Relaxed structures: Mg2Sn2S3Se

In Mg2Sn2S3Se, every Sn atom was replaced by Mn, Zn, Ge or Hg. Each began in the structure of Mg2Sn2S3Se, and the atoms and the lattice relaxed within its symmetry.

Mg2Sn2S3Se (R-3m), relaxed in MS0 (VASP):
{"group": "R-3m", "cell": {"a": 3.906, "c": 39.406}, "sites": [["Mg", "6c", 0, 0, 0.1297], ["S", "3b", 0, 0, 0.5], ["S", "6c", 0, 0, 0.2391], ["Se", "3a", 0, 0, 0], ["Sn", "6c", 0, 0, 0.3811]]}

Mg2Mn2S3Se (R-3m), spin-polarized, not the ground state, relaxed in PBEsol (VASP):
{"group": "R-3m", "cell": {"a": 3.653, "c": 36.084}, "sites": [["Mg", "6c", 0, 0, 0.1252], ["Mn", "6c", 0, 0, 0.3772], ["S", "3b", 0, 0, 0.5], ["S", "6c", 0, 0, 0.2501], ["Se", "3a", 0, 0, 0]]}

Mg2Zn2S3Se (R-3m), unstable to distortion according to a learned potential, relaxed in r2SCAN (VASP):
{"group": "R-3m", "cell": {"a": 3.675, "c": 35.966}, "sites": [["Mg", "6c", 0, 0, 0.1251], ["S", "3b", 0, 0, 0.5], ["S", "6c", 0, 0, 0.2503], ["Se", "3a", 0, 0, 0], ["Zn", "6c", 0, 0, 0.3767]]}

Mg2Zn2S3Se (R-3m), unstable to distortion according to a learned potential, relaxed in PBEsol (VASP):
{"group": "R-3m", "cell": {"a": 3.655, "c": 35.76}, "sites": [["Mg", "6c", 0, 0, 0.1249], ["S", "3b", 0, 0, 0.5], ["S", "6c", 0, 0, 0.2508], ["Se", "3a", 0, 0, 0], ["Zn", "6c", 0, 0, 0.3767]]}

Mg2Ge2S3Se (R-3m), relaxed in PBEsol (VASP):
{"group": "R-3m", "cell": {"a": 3.776, "c": 37.017}, "sites": [["Ge", "6c", 0, 0, 0.3784], ["Mg", "6c", 0, 0, 0.127], ["S", "3b", 0, 0, 0.5], ["S", "6c", 0, 0, 0.2456], ["Se", "3a", 0, 0, 0]]}

Mg2Hg2S3Se (R-3m), unstable to distortion according to a learned potential, relaxed in PBEsol (VASP):
{"group": "R-3m", "cell": {"a": 3.798, "c": 37.765}, "sites": [["Hg", "6c", 0, 0, 0.3796], ["Mg", "6c", 0, 0, 0.1279], ["S", "3b", 0, 0, 0.5], ["S", "6c", 0, 0, 0.2433], ["Se", "3a", 0, 0, 0]]}

Mg2Hg2S3Se (R-3m), unstable to distortion according to a learned potential, relaxed in MS0 (VASP):
{"group": "R-3m", "cell": {"a": 3.815, "c": 38.01}, "sites": [["Hg", "6c", 0, 0, 0.379], ["Mg", "6c", 0, 0, 0.1279], ["S", "3b", 0, 0, 0.5], ["S", "6c", 0, 0, 0.2429], ["Se", "3a", 0, 0, 0]]}

Mg2Hg2S3Se (R-3m), held on the lattice of Mg2Sn2S3Se, relaxed in r2SCAN (VASP):
{"group": "R-3m", "cell": {"a": 3.91, "c": 39.462}, "sites": [["Hg", "6c", 0, 0, 0.3795], ["Mg", "6c", 0, 0, 0.1279], ["S", "3b", 0, 0, 0.5], ["S", "6c", 0, 0, 0.243], ["Se", "3a", 0, 0, 0]]}

Mg2Hg2S3Se (R-3m), held on the lattice of Mg2Sn2S3Se, relaxed in PBEsol (VASP):
{"group": "R-3m", "cell": {"a": 3.886, "c": 39.087}, "sites": [["Hg", "6c", 0, 0, 0.3793], ["Mg", "6c", 0, 0, 0.1277], ["S", "3b", 0, 0, 0.5], ["S", "6c", 0, 0, 0.2438], ["Se", "3a", 0, 0, 0]]}
